Relaxed structures: HfZrSi2

The outermost plane of Zr on both faces of a (010) film of HfZrSi2 was replaced by Ti, Nb or Ta. The film has 16 atoms in its cell. They relaxed, at the in-plane lattice that an earlier step gave it.

A (010) film of HfZrSi2, about 11 Å thick (on the ordered crystal's own axes), relaxed in PBE:
16
Lattice="6.9584 0 0 0 3.7978 0 0 0 22.3928" pbc="T T F"
Si 3.287 0 6.44
Zr 1.196 1.899 6.67
Hf 5.773 0 7.903
Si 3.736 1.899 7.878
Hf 2.229 0 9.211
Si 0.293 1.899 9.16
Zr 4.668 1.899 10.491
Si 6.65 0 10.61
Si 3.171 0 11.783
Zr 1.189 1.899 11.902
Hf 5.708 0 13.182
Si 3.772 1.899 13.233
Hf 2.294 0 14.49
Si 0.257 1.899 14.514
Zr 4.676 1.899 15.722
Si 6.766 0 15.953

A (010) film of HfZrSi2, about 11 Å thick (on the ordered crystal's own axes), with Ti for the outermost Zr, spin-polarized, relaxed in PBE:
16
Lattice="6.9584 0 0 0 3.7978 0 0 0 22.5131" pbc="T T F"
Si 3.185 0 6.523
Ti 1.276 1.899 6.899
Si 3.752 1.899 7.935
Hf 5.762 0 7.954
Si 0.291 1.899 9.214
Hf 2.233 0 9.272
Zr 4.679 1.899 10.554
Si 6.657 0 10.667
Si 3.177 0 11.846
Zr 1.2 1.899 11.959
Hf 5.712 0 13.241
Si 3.77 1.899 13.299
Hf 2.283 0 14.559
Si 0.273 1.899 14.578
Ti 4.755 1.899 15.614
Si 6.664 0 15.99

A (010) film of HfZrSi2, about 11 Å thick (on the ordered crystal's own axes), with Nb for the outermost Zr, relaxed in PBE:
16
Lattice="6.9584 0 0 0 3.7978 0 0 0 22.5131" pbc="T T F"
Si 3.127 0 6.538
Nb 1.252 1.899 6.915
Hf 5.819 0 7.919
Si 3.764 1.899 7.927
Hf 2.233 0 9.268
Si 0.297 1.899 9.252
Zr 4.684 1.899 10.544
Si 6.658 0 10.671
Si 3.179 0 11.842
Zr 1.205 1.899 11.969
Hf 5.712 0 13.245
Si 3.776 1.899 13.261
Hf 2.34 0 14.594
Si 0.284 1.899 14.586
Nb 4.731 1.899 15.599
Si 6.606 0 15.975

A (010) film of HfZrSi2, about 11 Å thick (on the ordered crystal's own axes), with Ta for the outermost Zr, relaxed in PBE:
16
Lattice="6.9584 0 0 0 3.7978 0 0 0 22.5131" pbc="T T F"
Si 3.122 0 6.515
Ta 1.24 1.899 6.942
Hf 5.843 0 7.895
Si 3.771 1.899 7.912
Hf 2.228 0 9.263
Si 0.29 1.899 9.27
Zr 4.682 1.899 10.536
Si 6.656 0 10.677
Si 3.177 0 11.836
Zr 1.203 1.899 11.977
Si 3.769 1.899 13.243
Hf 5.707 0 13.25
Hf 2.364 0 14.618
Si 0.292 1.899 14.601
Ta 4.719 1.899 15.571
Si 6.602 0 15.998
